K3RbF8 (Immm)

This crystal was derived from RbF2 (I4/mmm) by replacing 75% of the Rb by K in an ordered pattern.

Our DFT code relaxed the cell in r2SCAN, with our DFT code's soft PAW datasets, plane waves to 500 eV, Gaussian smearing of 0.1 eV. A copy was also relaxed with the hybrid HSE06 (our DFT code) and the machine-learned potential PET-MAD-S 1.6.

Computing times, on virtual CPUs of a shared AMD EPYC server
Method | k-points | One run
r2SCAN (our DFT code) | 7×7×7 | 1.8 min on 1 CPU
r2SCAN+D3(BJ)-ATM (our DFT code) | 7×7×7 | 1.7 min on 1 CPU
HSE06 (our DFT code) | 7×7×7 | 3.6 min on 8 CPUs
PET-MAD-S 1.6 | n/a | under 1 s on 1 CPU
One run is the wall time to compute the 12-atom cell from scratch, at fixed geometry with those k-points, plus any analysis of its bands, orbitals and charges, which differs between methods.

HSE06 tends to make a metal's bands too wide and its moments too large, so a GGA is often nearer to measurement. The density of states is a broadened average over interpolated bands, and can be 20% or more from the value at the Fermi level itself. The k-mesh alone can make changes of about 3% in the density of states, so its trend here is hardly resolved. A review of the runs doubts the density of states, as the average over energy may be far from the value at the Fermi level itself, and can even change the other way.

The crystal is orthorhombic, Immm (No. 71), with a = 5.257 Å, b = 7.375 Å, c = 10.467 Å. Its sites are F 8l (0, 0.366, 0.2402), 4g (0, 0.134, 0), 4h (0, 0.131, 1/2); K 4i (0, 0, 0.2508), 2d (0, 1/2, 0); Rb 2b (1/2, 0, 0).

At 0 K, r2SCAN finds it unstable, with imaginary vibration at the zone centre (down to 107i cm⁻¹).

Property | r2SCAN | HSE06 | PET-MAD-S 1.6
Formation energy (eV/atom) | −1.823 | −1.484 | −1.860
Volume per atom (Å³) | 16.91 | 17.87 | 17.09
Density of states within 0.4 eV of E_F (states/eV per atom) | 0.88 | 0.82 | n/a

It has no band gap in r2SCAN, and the states at the Fermi level are mainly F p. It has none in HSE06 either. The hybrid HSE06 in the program VASP has no result, as it failed a test of convergence.